Crystal record: CsKPdICl3 (Pm)

This crystal was derived from CsKPdCl4 (Pmmm) by replacing 25% of the Cl by I in an ordered pattern.

Structure relaxed by HSE06 in our DFT code. Relaxed separately: r2SCAN (our DFT code) and the machine-learned potential SevenNet-l3i5.

Computing times, on virtual CPUs of a shared AMD EPYC server
Method | k-points | One run
HSE06 (our DFT code) | 6×4×4 | 2 min on 2 CPUs
r2SCAN (our DFT code) | 6×4×4 | 92 s on 1 CPU
r2SCAN+rVV10 (VASP) | 6×4×4 | not given
HISS (our DFT code) | 4×2×2 | 92 s on 1 CPU
SevenNet-l3i5 | n/a | under 1 s on 1 CPU
One run is the wall time to compute the 7-atom cell from scratch, at fixed geometry with those k-points, plus any analysis of its bands, orbitals and charges, which differs between methods. Semilocal runs correct the energies, forces and stresses of HISS (our DFT code) for a coarse k-mesh, and a single run's time leaves them out.

Spin-orbit coupling is left out of the properties listed below, though the crystal holds I. The formation energy's elemental references include the I2 molecule.

{"space_group": "Pm (No. 6)", "abc_angstrom": [7.32, 4.505, 7.93], "angles": [90, 97.13, 90], "sites": [["I", "1b", 0.2644, 0.5, 0.7466], ["Cl", "1b", 0.7542, 0.5, 0.2745], ["Cl", "1b", 0.7834, 0.5, 0.6871], ["Cl", "1b", 0.2143, 0.5, 0.3065], ["K", "1a", 0.5188, 0, 0.4726], ["Pd", "1b", 0.9992, 0.5, 0.4981], ["Cs", "1a", 0.9658, 0, 0.0146]]}

Band gap (eV): HSE06 gives 2.41, r2SCAN gives 1.31
Formation energy (eV/atom): HSE06 gives −1.474, r2SCAN gives −1.537, SevenNet-l3i5 gives −1.354
Volume per atom (Å³): HSE06 gives 37.07, r2SCAN gives 35.81, SevenNet-l3i5 gives 37.78
Bulk modulus (GPa): SevenNet-l3i5 gives 9
Shear modulus (GPa): SevenNet-l3i5 gives 4
Debye temperature from elasticity (K): SevenNet-l3i5 gives 114

In HSE06 the gap is direct.

At 0 K, HSE06 finds no imaginary vibration at the zone centre, though SevenNet-l3i5 finds a vibration that is very soft or unstable. Its HSE06 energy of mixing from CsKPdCl4 and CsKPdI4 in the Pmmm structure is +5 meV/atom.